Relaxed structures from a DFT study of interstitial Ar in La2O3 (P-3m1)

They can include metastable forms and reference structures, such as a clean host or a free molecule. Learned potentials proposed many of the starting structures, and made any amorphous part.

A periodic cell (24 La and 36 O atoms), relaxed in r2SCAN:
60
Lattice="7.8705 0 -6.1266 -3.9353 6.8161 -6.1266 3.9353 6.8161 6.1266" pbc="T T T"
O 1.967 5.68 -8.294
O 5.904 5.68 -8.295
O 3.935 9.09 -8.294
La 3.935 4.545 -7.638
La 1.968 7.952 -7.638
La 5.902 7.952 -7.638
O 1.968 3.408 -6.126
O 5.904 3.409 -6.127
O 0.001 6.818 -6.126
O 3.935 6.815 -6.127
O 5.904 10.225 -6.127
La 3.936 2.272 -4.615
La 7.87 2.272 -4.614
La -1.967 5.68 -4.615
La 1.967 5.68 -4.615
La 5.903 5.679 -4.614
La 0 9.087 -4.614
La 3.936 9.088 -4.615
La 7.87 9.088 -4.614
La 5.902 12.495 -4.615
O 5.903 1.134 -3.959
O 0 4.542 -3.96
O 3.935 4.544 -3.959
O 7.871 4.544 -3.959
O -1.968 7.952 -3.958
O 1.968 7.952 -3.959
O 5.903 7.95 -3.959
O 3.935 11.36 -3.958
O 7.871 11.36 -3.959
O 0 2.272 -2.168
O 3.936 2.272 -2.168
O 1.968 5.682 -2.168
O 5.902 5.68 -2.167
O 9.839 5.68 -2.169
O -0.001 9.088 -2.167
O 3.936 9.089 -2.168
O 7.87 9.09 -2.168
O 1.967 12.498 -2.167
La 1.968 1.137 -1.512
La 0.001 4.544 -1.513
La 3.935 4.544 -1.511
La 7.871 4.545 -1.512
La 1.968 7.953 -1.512
La 5.903 7.953 -1.512
La 9.837 7.952 -1.512
La 0 11.36 -1.513
La 3.935 11.361 -1.509
O 0 0 0
O 1.967 3.407 0
O 5.903 3.408 0
O 0 6.816 0
O 3.936 6.817 0
O 7.87 6.815 0
O 1.966 10.223 0
La 1.968 5.68 1.511
La 5.902 5.68 1.512
La 3.935 9.087 1.511
O 3.935 4.542 2.167
O 1.967 7.952 2.168
O 5.904 7.952 2.168

A periodic cell (1 Ar, 24 La and 36 O atoms), relaxed in r2SCAN:
61
Lattice="7.8705 0 -6.1266 -3.9353 6.8161 -6.1266 3.9353 6.8161 6.1266" pbc="T T T"
Ar 3.937 6.82 -9.191
O 6.022 5.629 -8.252
O 1.866 5.607 -8.249
O 3.92 9.217 -8.249
La 3.944 4.44 -7.618
La 1.866 8.003 -7.62
La 5.995 8.014 -7.617
O 5.911 3.411 -6.123
O 0.001 6.813 -6.129
O 3.935 6.82 -6.081
O 5.902 10.226 -6.128
La 2 5.707 -4.659
La 5.864 5.7 -4.66
La 3.941 9.051 -4.658
La 3.881 2.274 -4.626
La 7.864 2.381 -4.635
La -1.871 5.634 -4.636
La 7.899 9.046 -4.627
La 0.029 9.135 -4.628
La 5.817 12.434 -4.635
O 5.783 1.189 -4.003
O 0.055 4.534 -3.988
O 3.931 4.545 -3.969
O 7.85 4.599 -3.986
O -1.859 8.028 -4.005
O 1.969 7.958 -3.97
O 5.907 7.954 -3.968
O 7.886 11.233 -4.002
O 3.902 11.319 -3.989
O 0.004 2.274 -2.163
O 1.994 5.708 -2.201
O 5.87 5.694 -2.202
O 9.833 5.685 -2.162
O 3.946 9.056 -2.202
O 1.97 12.492 -2.162
O 3.877 2.285 -2.142
O 7.891 9.041 -2.142
O 0.035 9.133 -2.145
La 1.935 1.109 -1.474
La 0.055 4.546 -1.504
La 3.935 4.563 -1.518
La 7.84 4.593 -1.505
La 5.895 7.946 -1.515
La 9.875 7.94 -1.473
La 1.983 7.952 -1.518
La 3.914 11.313 -1.507
La -0.006 11.404 -1.471
O 5.828 3.396 -0.039
O 1.914 3.466 0.033
O 7.848 6.744 0.034
O 3.938 6.819 -0.002
O 0.026 6.892 -0.035
O 2.045 10.242 0.031
O 5.954 10.168 -0.036
La 1.979 5.69 1.513
La 5.89 5.681 1.512
La 3.942 9.071 1.51
O 3.927 4.576 2.196
O 2.001 7.945 2.196
O 5.882 7.927 2.196
O 3.932 6.817 6.073

A periodic cell (1 Ar, 24 La and 36 O atoms, charge +2), relaxed in r2SCAN:
61
Lattice="7.8705 0 -6.1266 -3.9353 6.8161 -6.1266 3.9353 6.8161 6.1266" pbc="T T T"
O 6.024 5.614 -8.224
O 1.949 5.71 -8.236
O 4.002 9.194 -8.249
La 3.95 4.642 -7.614
La 5.937 7.929 -7.591
La 2.103 7.985 -7.605
O 4.005 6.84 -6.188
O 6.02 3.376 -6.126
O 2.022 3.458 -6.11
O -0.016 6.832 -6.094
Ar -3.677 6.946 -6.057
O 5.979 9.899 -6.051
La 4.063 2.303 -4.69
La 0.015 9.026 -4.653
La 2.073 5.654 -4.621
La 5.991 5.758 -4.595
La 4.002 9.076 -4.595
La 7.871 9.149 -4.645
La 5.809 12.469 -4.467
La 7.967 2.528 -4.449
La -1.721 5.588 -4.432
O 6.086 1.117 -4.018
O 4.046 4.581 -3.99
O 2.019 7.932 -3.997
O 7.91 11.51 -4.003
O 0.153 4.462 -3.871
O 7.971 4.703 -3.852
O -1.987 7.919 -3.941
O 5.958 7.959 -3.892
O 3.898 11.365 -3.927
O 4.144 2.323 -2.248
O 2.069 5.667 -2.161
O 9.963 5.77 -2.226
O 0.055 9 -2.226
O 7.876 9.222 -2.197
O 0.086 2.172 -2.108
O 5.949 5.724 -2.149
O 3.944 9.117 -2.139
O 1.925 12.568 -2.133
La 2.254 1.253 -1.643
La 9.765 8.17 -1.563
La 0.125 11.158 -1.581
La 4.051 4.568 -1.52
La 2.027 7.916 -1.533
La 5.938 8.017 -1.471
La 0.13 4.487 -1.434
La 7.832 4.608 -1.386
La 3.916 11.372 -1.449
O 9.988 5.73 -0.763
O 5.984 3.466 -0.068
O 2.022 3.415 -0.006
O 0.13 6.8 0.035
O 7.665 6.978 0.026
O 1.984 10.306 -0.048
O 3.952 6.831 0.092
La 2.048 5.774 1.4
La 5.888 5.723 1.523
La 4.025 9.046 1.525
O 3.95 4.492 2.161
O 1.998 8.015 2.187
O 6.015 8.017 2.176

A periodic cell (1 Ar, 24 La and 36 O atoms, charge +1, atomic moments summing to 0.9 μB), relaxed in r2SCAN:
61
Lattice="7.8705 0 -6.1266 -3.9353 6.8161 -6.1266 3.9353 6.8161 6.1266" pbc="T T T"
O 4.027 9.23 -8.255
O 6.034 5.59 -8.185
O 1.958 5.712 -8.139
La 3.963 4.594 -7.591
La 5.956 7.932 -7.59
La 2.137 8.014 -7.592
O 4.01 6.858 -6.161
O 6.004 3.322 -6.121
O 2.027 3.446 -6.096
O -0.035 6.811 -6.071
Ar -3.627 6.944 -6.033
O 5.942 9.884 -6.041
La 4.088 2.285 -4.693
La 7.859 9.166 -4.654
La 2.073 5.644 -4.599
La 5.977 5.776 -4.607
La 0.015 9.025 -4.65
La 3.987 9.1 -4.594
La 7.961 2.501 -4.451
La -1.726 5.564 -4.41
La 5.831 12.465 -4.404
O 6.09 1.121 -3.963
O 4.041 4.577 -3.986
O 7.933 4.684 -3.971
O 2.008 7.91 -3.982
O -1.971 7.899 -3.914
O 5.936 7.968 -3.886
O 3.889 11.375 -3.89
O 7.921 11.496 -3.935
O 0.171 4.461 -3.837
O 9.92 5.743 -2.521
O 4.158 2.324 -2.235
O 5.978 5.713 -2.165
O 0.049 9.058 -2.226
O 7.89 9.182 -2.199
O 1.89 12.577 -2.152
O 0.073 2.145 -2.123
O 2.071 5.665 -2.09
O 3.922 9.128 -2.126
La 0.004 11.263 -1.655
La 2.249 1.254 -1.648
La 9.773 8.028 -1.628
La 4.088 4.566 -1.523
La 2.003 7.946 -1.543
La 5.931 8.012 -1.48
La 0.12 4.434 -1.426
La 7.955 4.676 -1.438
La 3.869 11.384 -1.43
O 10.001 5.756 -0.535
O 2.018 3.333 -0.032
O 5.994 3.441 -0.041
O 0.068 6.893 0.014
O 7.619 6.987 0.024
O 2.007 10.359 0.009
O 4.011 6.864 0.062
La 2.044 5.789 1.334
La 5.906 5.729 1.5
La 4.04 9.051 1.514
O 3.962 4.492 2.073
O 1.999 8.051 2.1
O 6.033 8.03 2.18

A periodic cell (1 Ar, 24 La and 36 O atoms, charge +2), relaxed in r2SCAN:
61
Lattice="7.8705 0 -6.1266 -3.9353 6.8161 -6.1266 3.9353 6.8161 6.1266" pbc="T T T"
O 5.853 5.719 -8.448
O 1.99 5.778 -8.345
O 3.933 9.095 -8.262
La 3.938 4.632 -7.678
La 5.948 7.908 -7.644
La 1.925 7.993 -7.636
O 5.948 11.189 -6.702
O 7.679 6.671 -6.278
O 2.03 3.471 -6.154
O 5.964 3.707 -6.165
O 3.944 6.824 -6.124
O 0.099 6.922 -6.116
O 5.92 9.93 -5.925
La 5.99 5.731 -4.651
La -1.953 5.758 -4.697
La 3.809 2.36 -4.555
La 1.995 5.752 -4.633
La 0.04 9.12 -4.606
La 5.904 12.575 -4.601
La 8.033 2.399 -4.482
La 3.954 9.044 -4.522
La 7.966 9.097 -4.532
O 5.925 1.295 -4.2
O 0.021 4.593 -4.043
O 3.948 4.609 -3.966
O 3.961 11.343 -4.033
O 7.871 11.383 -4.035
O 8.07 4.639 -3.909
O -1.897 8.008 -3.938
O 1.983 7.988 -3.911
O 5.992 8.016 -3.931
Ar 9.822 6.253 -2.509
O 5.958 5.707 -2.26
O -0.202 2.271 -2.234
O 3.918 2.288 -2.218
O 2.092 12.605 -2.232
O 0.057 9.121 -2.127
O 3.984 9.105 -2.118
O 8.103 9.097 -2.134
O 1.987 5.722 -2.034
La -0.071 4.62 -1.665
La 4.005 4.587 -1.609
La 1.893 1.218 -1.528
La 2.009 8.024 -1.458
La 5.998 7.959 -1.502
La 0.301 11.352 -1.528
La 4.003 11.401 -1.539
La 7.643 4.468 -1.411
La 9.904 8.393 -0.818
O 2.04 10.455 -0.159
O 0.078 0.094 -0.072
O 5.881 3.423 -0.102
O 4.209 6.689 -0.129
O 1.946 3.344 -0.033
O 7.825 6.864 0.003
La 2.025 5.588 0.915
O 2.014 7.896 1.284
La 3.936 9.14 1.431
La 5.906 5.755 1.496
O 3.865 4.632 2.162
O 5.832 8.033 2.174

A periodic cell (1 Ar, 48 La and 72 O atoms), relaxed in r2SCAN:
121
Lattice="-11.8058 -6.8161 0 0 -13.6322 0 -7.8705 0 12.2532" pbc="T T T"
O -9.915 -16.984 0.005
O -3.946 -13.726 0.003
O -9.751 -10.188 0.005
O -1.897 -10.159 0.005
O -7.851 -6.909 0.005
O -2.057 -3.381 0.003
La -11.806 -18.065 1.49
La -9.834 -14.766 1.502
La -5.906 -14.765 1.493
La -11.809 -11.405 1.482
La -7.871 -11.365 1.501
La -3.973 -11.335 1.482
La -9.744 -8.009 1.49
La -5.894 -7.949 1.507
La -1.976 -7.947 1.506
La -3.938 -4.556 1.506
La -7.832 -4.525 1.482
La -2.064 -1.192 1.489
O -7.87 -15.893 2.149
O -5.912 -12.502 2.149
O -2.079 -12.43 2.089
O -11.808 -9.217 2.09
O -9.728 -5.619 2.09
O -11.808 -15.863 2.188
O -9.829 -12.502 2.153
O -7.834 -9.108 2.187
O -3.934 -9.077 2.166
O -5.895 -5.688 2.166
O -1.979 -5.685 2.165
O -3.97 -2.295 2.183
Ar -11.81 -6.817 3.068
O -11.805 -11.404 3.94
O -3.974 -11.34 3.94
O -7.835 -4.521 3.94
O -11.805 -18.048 4.04
O -13.784 -14.765 3.975
O -9.827 -14.766 3.962
O -5.91 -14.759 3.956
O -7.874 -11.37 3.961
O -13.888 -8.015 4.039
O -9.729 -8.018 4.039
O -5.894 -7.945 3.975
O -3.934 -4.556 3.974
La -13.873 -19.254 4.64
La -11.803 -15.86 4.646
La -7.866 -15.892 4.617
La -13.778 -12.501 4.625
La -9.83 -12.503 4.62
La -5.914 -12.5 4.618
La -11.808 -9.202 4.64
La -7.834 -9.111 4.646
La -3.937 -9.082 4.626
La -5.897 -5.681 4.625
La -9.741 -5.624 4.638
La -3.976 -2.292 4.642
O -13.863 -17.079 6.123
O -15.74 -13.632 6.149
O -11.797 -13.615 6.149
O -7.868 -13.632 6.135
O -3.957 -13.537 6.122
O -13.696 -10.282 6.123
O -9.91 -10.29 6.122
O -5.894 -10.241 6.149
O -7.859 -6.722 6.123
O -9.745 -3.437 6.121
O -5.923 -3.408 6.148
O -11.806 -6.816 6.196
La -13.786 -14.774 7.639
La -9.829 -14.771 7.649
La -15.729 -11.367 7.639
La -13.744 -7.941 7.611
La -9.863 -7.932 7.611
La -5.902 -7.938 7.639
La -11.811 -4.576 7.61
La -15.769 -18.174 7.658
La -11.793 -11.385 7.657
La -7.876 -11.366 7.65
La -7.854 -4.523 7.656
La -5.904 -1.128 7.651
O -11.809 -15.924 8.245
O -15.722 -9.083 8.247
O -7.885 -9.075 8.246
O -15.755 -15.898 8.313
O -13.771 -12.512 8.313
O -9.824 -12.515 8.328
O -5.926 -12.5 8.33
O -11.801 -9.102 8.297
O -13.789 -5.678 8.297
O -9.828 -5.669 8.297
O -5.89 -5.671 8.313
O -7.861 -2.252 8.328
O -15.762 -18.182 10.134
O -17.711 -14.754 10.066
O -13.785 -14.777 10.068
O -9.846 -14.781 10.082
O -15.727 -11.365 10.067
O -11.792 -11.374 10.133
O -7.877 -11.348 10.084
O -17.694 -7.955 10.084
O -13.751 -7.948 10.052
O -9.852 -7.935 10.052
O -11.814 -4.567 10.05
O -7.865 -4.527 10.133
La -15.753 -15.897 10.74
La -11.818 -15.928 10.72
La -17.695 -12.491 10.742
La -13.775 -12.508 10.738
La -15.714 -9.091 10.724
La -11.801 -9.082 10.73
La -7.881 -9.065 10.723
La -13.772 -5.687 10.73
La -9.845 -5.679 10.73
La -17.739 -19.324 10.77
La -9.815 -12.518 10.77
La -7.864 -2.243 10.769
O -15.741 -13.632 12.23
O -7.873 -13.634 12.187
O -13.785 -10.206 12.231
O -11.806 -6.817 12.244
O -7.88 -6.834 12.231
O -13.754 -3.408 12.23

A periodic cell (48 La and 72 O atoms), relaxed in r2SCAN:
120
Lattice="-11.8058 -6.8161 0 0 -13.6322 0 -7.8705 0 12.2532" pbc="T T T"
O -9.838 -17.04 0
O -7.871 -13.632 0
O -3.935 -13.632 0
O -9.838 -10.224 0
O -5.903 -10.224 0
O -1.968 -10.224 0
O -7.871 -6.816 0
O -3.935 -6.816 0
O 0 -6.816 0
O -5.903 -3.408 0
O -1.968 -3.408 0
O 0 0 0
La -11.806 -18.176 1.51
La -9.838 -14.768 1.51
La -5.903 -14.768 1.51
La -11.806 -11.36 1.51
La -7.871 -11.36 1.51
La -3.936 -11.36 1.51
La -9.838 -7.952 1.51
La -5.903 -7.952 1.51
La -1.968 -7.952 1.51
La -7.871 -4.544 1.51
La -3.936 -4.544 1.51
La -1.968 -1.136 1.51
O -11.806 -15.904 2.169
O -7.87 -15.904 2.169
O -9.838 -12.496 2.169
O -5.903 -12.496 2.169
O -1.968 -12.496 2.169
O -11.806 -9.088 2.169
O -7.871 -9.088 2.169
O -3.935 -9.088 2.169
O -9.838 -5.68 2.169
O -5.903 -5.68 2.169
O -1.968 -5.68 2.169
O -3.935 -2.272 2.169
O -11.806 -18.176 3.958
O -13.773 -14.768 3.958
O -9.838 -14.768 3.958
O -5.903 -14.768 3.958
O -11.806 -11.36 3.958
O -7.87 -11.36 3.958
O -3.935 -11.36 3.958
O -13.773 -7.952 3.958
O -9.838 -7.952 3.958
O -5.903 -7.952 3.958
O -7.87 -4.544 3.958
O -3.935 -4.544 3.958
La -13.773 -19.312 4.617
La -11.806 -15.904 4.617
La -7.87 -15.904 4.617
La -13.773 -12.496 4.617
La -9.838 -12.496 4.617
La -5.903 -12.496 4.617
La -11.806 -9.088 4.617
La -7.87 -9.088 4.617
La -3.935 -9.088 4.617
La -9.838 -5.68 4.617
La -5.903 -5.68 4.617
La -3.935 -2.272 4.617
O -13.773 -17.04 6.127
O -11.806 -13.632 6.126
O -7.87 -13.632 6.127
O -13.773 -10.224 6.127
O -9.838 -10.224 6.127
O -5.903 -10.224 6.126
O -11.806 -6.816 6.126
O -7.87 -6.816 6.127
O -3.935 -6.816 6.127
O -9.838 -3.408 6.127
O -5.903 -3.408 6.126
O -3.935 0 6.127
La -15.741 -18.176 7.636
La -13.774 -14.768 7.636
La -9.838 -14.768 7.636
La -15.741 -11.36 7.636
La -11.806 -11.36 7.636
La -7.871 -11.36 7.636
La -13.774 -7.952 7.636
La -9.838 -7.952 7.636
La -5.903 -7.952 7.636
La -11.806 -4.544 7.636
La -7.871 -4.544 7.636
La -5.903 -1.136 7.636
O -15.741 -15.904 8.295
O -11.806 -15.904 8.295
O -13.774 -12.496 8.295
O -9.838 -12.496 8.295
O -5.903 -12.496 8.295
O -15.741 -9.088 8.295
O -11.806 -9.088 8.295
O -7.871 -9.088 8.295
O -13.774 -5.68 8.295
O -9.838 -5.68 8.295
O -5.903 -5.68 8.295
O -7.871 -2.272 8.295
O -15.741 -18.176 10.085
O -17.709 -14.768 10.085
O -13.773 -14.768 10.085
O -9.838 -14.768 10.085
O -15.741 -11.36 10.085
O -11.806 -11.36 10.085
O -7.87 -11.36 10.085
O -17.709 -7.952 10.085
O -13.773 -7.952 10.085
O -9.838 -7.952 10.085
O -11.806 -4.544 10.085
O -7.87 -4.544 10.085
La -17.708 -19.312 10.743
La -15.741 -15.904 10.744
La -11.806 -15.904 10.743
La -17.709 -12.496 10.743
La -13.773 -12.496 10.743
La -9.838 -12.496 10.744
La -15.741 -9.088 10.744
La -11.806 -9.088 10.743
La -7.87 -9.088 10.743
La -13.773 -5.68 10.743
La -9.838 -5.68 10.744
La -7.87 -2.272 10.743

A periodic cell (1 Ar, 48 La and 72 O atoms, charge +2), relaxed in r2SCAN:
121
Lattice="-11.8058 -6.8161 0 0 -13.6322 0 -7.8705 0 12.2532" pbc="T T T"
O -7.873 -13.611 0.016
O -4.225 -13.448 0.047
O -5.918 -10.217 0.008
O -0.007 -6.822 0.011
Ar -11.611 -6.706 0.033
O -1.966 -3.746 0.052
La -9.822 -14.696 1.512
La -5.945 -14.726 1.518
La -7.831 -11.385 1.534
La -3.95 -11.382 1.515
La -11.862 -11.349 1.511
La -5.851 -7.967 1.501
La -1.973 -7.901 1.518
La -7.918 -4.578 1.511
La -3.937 -4.581 1.51
La -2.112 -1.21 1.619
La -11.794 -17.958 1.653
La -9.652 -8.056 1.662
O -7.898 -15.925 2.137
O -1.881 -12.54 2.086
O -3.905 -9.089 2.148
O -11.812 -8.984 2.091
O -5.932 -5.691 2.132
O -11.795 -15.789 2.221
O -9.841 -12.446 2.154
O -7.775 -9.14 2.232
O -9.916 -5.727 2.187
O -1.986 -5.7 2.241
O -4.011 -2.297 2.175
O -5.917 -12.475 2.25
O -5.872 -7.946 3.938
O -7.911 -4.571 3.945
O -11.808 -18.094 3.992
O -13.78 -14.752 3.977
O -5.938 -14.755 3.983
O -9.813 -14.721 3.962
O -7.868 -11.376 4.007
O -3.889 -11.376 3.954
O -11.835 -11.304 3.954
O -13.831 -7.977 3.97
O -9.777 -7.997 4
O -3.96 -4.544 3.961
La -13.747 -19.326 4.614
La -7.886 -15.926 4.587
La -13.808 -12.48 4.64
La -9.862 -12.444 4.601
La -11.819 -9.053 4.622
La -3.917 -9.077 4.608
La -9.865 -5.7 4.636
La -5.91 -5.695 4.602
La -11.806 -15.818 4.67
La -5.875 -12.486 4.65
La -7.791 -9.118 4.696
La -3.999 -2.292 4.665
O -11.813 -6.815 6.014
O -13.767 -17.022 6.147
O -9.835 -16.977 6.122
O -11.776 -13.632 6.108
O -13.798 -10.199 6.138
O -9.855 -10.233 6.148
O -5.875 -10.192 6.085
O -15.718 -6.815 6.11
O -7.842 -6.827 6.13
O -3.945 -6.809 6.114
O -5.922 -3.41 6.115
O -7.912 -13.649 6.224
La -15.655 -18.125 7.547
La -9.823 -14.754 7.515
La -13.77 -14.736 7.629
La -15.767 -11.352 7.639
La -7.899 -11.395 7.631
La -11.855 -11.309 7.577
La -9.828 -7.981 7.63
La -5.885 -7.961 7.637
La -13.816 -7.94 7.623
La -7.864 -4.598 7.57
La -11.784 -4.511 7.614
La -5.948 -1.127 7.624
O -5.837 -12.446 8.222
O -9.848 -5.702 8.236
O -15.723 -15.874 8.285
O -11.775 -15.867 8.301
O -13.794 -12.473 8.266
O -9.905 -12.475 8.296
O -15.797 -9.06 8.305
O -7.859 -9.137 8.297
O -11.831 -9.038 8.27
O -13.73 -5.677 8.261
O -5.894 -5.703 8.293
O -7.89 -2.327 8.291
O -15.624 -18.111 10.002
O -9.79 -14.716 9.998
O -11.873 -11.273 10.026
O -7.855 -4.634 10.021
O -11.792 -4.523 10.047
O -17.703 -14.795 10.098
O -13.769 -14.748 10.061
O -7.871 -11.459 10.105
O -15.787 -11.332 10.085
O -9.832 -7.997 10.071
O -17.803 -7.888 10.098
O -13.814 -7.925 10.086
La -17.506 -19.189 10.566
La -15.704 -15.867 10.737
La -11.895 -15.936 10.747
La -17.695 -12.543 10.738
La -13.81 -12.46 10.741
La -10.001 -12.308 10.674
La -15.782 -9.065 10.739
La -7.866 -9.119 10.736
La -11.849 -9.024 10.725
La -13.717 -5.66 10.721
La -9.844 -5.717 10.728
La -7.798 -2.493 10.663
O -9.78 -14.74 11.451
O -17.721 -17.097 12.243
O -13.729 -17.004 12.152
O -9.803 -10.261 12.205
O -17.745 -10.164 12.194
O -11.797 -6.813 12.231
O -15.805 -6.805 12.251

A periodic cell (1 Ar, 48 La and 72 O atoms, charge +1, atomic moments summing to 0.9 μB), relaxed in r2SCAN:
121
Lattice="-11.8058 -6.8161 0 0 -13.6322 0 -7.8705 0 12.2532" pbc="T T T"
O -11.805 -13.641 0.017
O -7.872 -13.631 0.025
O -1.907 -10.285 0.005
O -5.905 -10.237 0.013
O -7.939 -6.82 0
O -4.279 -13.441 0.058
Ar -11.585 -6.693 0.059
O -1.962 -3.817 0.062
La -9.813 -14.708 1.523
La -5.928 -14.748 1.516
La -7.829 -11.396 1.533
La -3.937 -11.406 1.509
La -11.853 -11.35 1.51
La -5.842 -7.985 1.497
La -1.97 -7.917 1.521
La -7.903 -4.59 1.51
La -3.927 -4.585 1.505
La -11.807 -17.966 1.669
La -9.647 -8.077 1.666
La -2.092 -1.217 1.692
O -3.901 -9.108 2.147
O -5.921 -5.714 2.128
O -7.901 -15.935 2.15
O -11.784 -15.792 2.24
O -9.837 -12.469 2.17
O -1.882 -12.54 2.151
O -7.762 -9.152 2.234
O -11.792 -9.005 2.152
O -9.909 -5.727 2.198
O -4.011 -2.319 2.212
O -5.922 -12.493 2.261
O -1.972 -5.721 2.25
O -5.861 -7.964 3.932
O -7.883 -4.586 3.941
O -11.81 -18.098 4.011
O -13.78 -14.778 3.98
O -5.93 -14.781 3.995
O -9.809 -14.736 4.004
O -7.871 -11.379 4.007
O -3.898 -11.394 3.957
O -11.826 -11.315 3.967
O -9.758 -8.002 4.007
O -3.949 -4.568 3.961
O -13.817 -7.991 4.073
La -13.754 -19.325 4.646
La -7.872 -15.951 4.592
La -13.796 -12.499 4.641
La -5.883 -12.507 4.65
La -9.858 -12.447 4.609
La -3.918 -9.104 4.607
La -9.852 -5.701 4.634
La -5.891 -5.718 4.601
La -11.813 -15.832 4.686
La -11.787 -9.064 4.653
La -7.781 -9.121 4.699
La -3.997 -2.325 4.686
O -11.773 -6.82 6.045
O -13.802 -17.055 6.128
O -11.822 -13.62 6.089
O -9.846 -10.215 6.135
O -5.868 -10.197 6.093
O -15.734 -6.816 6.141
O -7.82 -6.85 6.141
O -3.953 -6.826 6.126
O -5.889 -3.45 6.104
O -9.815 -3.427 6.104
O -7.858 -13.631 6.205
O -13.809 -10.239 6.17
La -9.824 -14.774 7.458
La -15.65 -18.141 7.558
La -13.774 -14.753 7.63
La -7.886 -11.408 7.628
La -11.865 -11.331 7.583
La -13.815 -7.959 7.634
La -9.82 -8 7.642
La -7.853 -4.616 7.576
La -11.766 -4.545 7.617
La -5.937 -1.124 7.625
La -15.767 -11.368 7.651
La -5.88 -7.975 7.653
O -11.813 -15.912 8.215
O -9.898 -12.461 8.228
O -5.824 -12.447 8.237
O -7.854 -2.349 8.226
O -15.721 -15.889 8.303
O -13.803 -12.491 8.28
O -7.849 -9.155 8.312
O -15.793 -9.071 8.316
O -11.832 -9.059 8.279
O -13.72 -5.699 8.268
O -9.829 -5.731 8.256
O -5.894 -5.722 8.316
O -9.831 -14.77 9.717
O -15.605 -18.124 10.014
O -11.853 -11.324 10.029
O -7.862 -4.611 10.03
O -11.768 -4.523 10.049
O -17.698 -14.81 10.121
O -13.739 -14.764 10.062
O -7.875 -11.502 10.098
O -15.798 -11.336 10.101
O -9.829 -8.034 10.087
O -17.824 -7.892 10.096
O -13.806 -7.943 10.103
La -17.496 -19.199 10.577
La -9.986 -12.469 10.618
La -7.912 -2.424 10.614
La -15.675 -15.876 10.744
La -11.791 -15.898 10.714
La -17.714 -12.541 10.747
La -13.812 -12.474 10.749
La -7.865 -9.167 10.744
La -15.805 -9.069 10.747
La -11.839 -9.074 10.73
La -13.689 -5.661 10.725
La -9.829 -5.739 10.74
O -9.775 -14.744 11.697
O -17.722 -17.119 12.238
O -13.737 -17.028 12.194
O -17.724 -10.161 12.249
O -11.788 -6.833 12.235

A periodic cell (1 Ar, 24 La and 36 O atoms), relaxed in r2SCAN:
61
Lattice="7.8705 0 -6.1266 -3.9353 6.8161 -6.1266 3.9353 6.8161 6.1266" pbc="T T T"
O 4.067 9.035 -8.399
O 2.027 5.683 -8.332
O 5.776 5.687 -8.188
La 3.922 4.517 -7.615
La 2.006 7.934 -7.641
La 5.844 8.016 -7.335
O 0.328 6.732 -6.239
O 2.018 3.444 -6.092
O 5.905 3.365 -6.085
O 3.916 6.92 -6.081
O 5.755 10.221 -6.132
O -1.984 7.983 -4.918
La 7.813 2.284 -4.688
La -2.085 5.546 -4.727
La 0.075 9.306 -4.73
La 3.938 2.301 -4.585
La 2.02 5.727 -4.638
La 5.912 5.679 -4.615
La 7.911 9.072 -4.587
La 5.871 12.518 -4.619
La 3.943 9.181 -4.549
O -0.021 4.461 -3.968
O 7.853 4.54 -3.999
O 3.958 4.576 -3.971
O 5.913 7.966 -3.987
O 7.849 11.325 -3.967
O 5.885 1.156 -3.931
O 2.017 8.122 -3.95
O 3.9 11.427 -3.872
Ar -0.209 6.964 -3.202
O 5.936 5.713 -2.208
O 9.755 5.693 -2.229
O 2.014 5.772 -2.2
O 7.877 9.073 -2.17
O 3.961 2.321 -2.088
O 3.968 9.136 -2.109
O -0.089 9.253 -2.107
O 0.051 2.276 -2.037
O 1.976 12.572 -2.034
La 0.022 4.549 -1.507
La 7.863 4.523 -1.544
La 3.928 4.636 -1.518
La 9.84 7.938 -1.485
La 5.911 7.957 -1.489
La 1.979 8.077 -1.502
La 3.989 11.433 -1.46
La -0.058 11.453 -1.523
La 2.04 1.183 -1.367
O 2.034 3.743 -0.081
O 5.906 3.483 0.034
O 11.518 6.661 -0.012
O 7.842 6.819 0.029
O 0.011 6.901 0.017
O 3.982 6.892 -0.018
O 1.94 10.274 0.058
La 1.938 5.729 1.471
La 5.945 5.767 1.544
La 3.989 9.077 1.53
O 3.951 4.659 2.16
O 2.006 7.999 2.196
O 5.939 7.993 2.23
